Monoclinic Zr2TiNbN4 from first principles

The starting structure is that of ZrN (Fm-3m), with 1/4 of the Zr replaced by Ti and 1/4 of the Zr replaced by Nb in one ordered arrangement.

How was it computed?
Quantum ESPRESSO relaxed the cell in PBE, with GBRV 1.5 ultrasoft PBE pseudopotentials, cutoffs of 40 Ry for the orbitals and 320 Ry for the density, and Gaussian smearing of 0.1 eV. A copy was also relaxed with the machine-learned potential PET-MAD-S 1.6.

Computing times, on virtual CPUs of a shared server
Method | k-points | One run
PBE (Quantum ESPRESSO) | 12×12×7 | 5.5 min on 8 CPUs
r2SCAN (VASP) | 12×12×7 | not given
PET-MAD-S 1.6 | n/a | under 1 s on 1 CPU
One run is the wall time to compute the 8-atom cell from scratch, at fixed geometry with those k-points, plus any analysis of its bands, orbitals and charges, which differs between methods.

The density of states is a broadened average over interpolated bands, and can be 20% or more from the value at the Fermi level itself.

Where are the atoms?
The crystal is monoclinic (C2/m). Its primitive cell in JSON:
{"lattice_angstrom": [[5.2054, -1.5807, -0.0213], [5.2054, 1.5807, -0.0213], [-0.9684, 0.0, 5.4206]], "species": ["N", "N", "N", "N", "Ti", "Zr", "Zr", "Nb"], "fractional": [[0.881, 0.881, 0.6182], [0.119, 0.119, 0.3818], [0.3794, 0.3794, 0.1362], [0.6206, 0.6206, 0.8638], [0.5, 0.5, 0.5], [0.7471, 0.7471, 0.2482], [0.2529, 0.2529, 0.7518], [0.0, 0.0, 0.0]]}

What is known of its stability?
At 0 K, PET-MAD-S 1.6 finds it unstable, with imaginary vibration at the zone centre (down to 72i cm⁻¹).

What does the calculation predict?
Method | Formation energy (eV/atom) | Volume per atom (Å³) | Bulk modulus (GPa) | Density of states at E_F (states/eV per atom)
PBE | −1.552 | 11.14 | n/a | 0.39
PET-MAD-S 1.6 | −1.744 | 11.15 | 228 | n/a

It has no band gap in PBE, and the states at the Fermi level are mainly Nb d, Ti d and Zr d.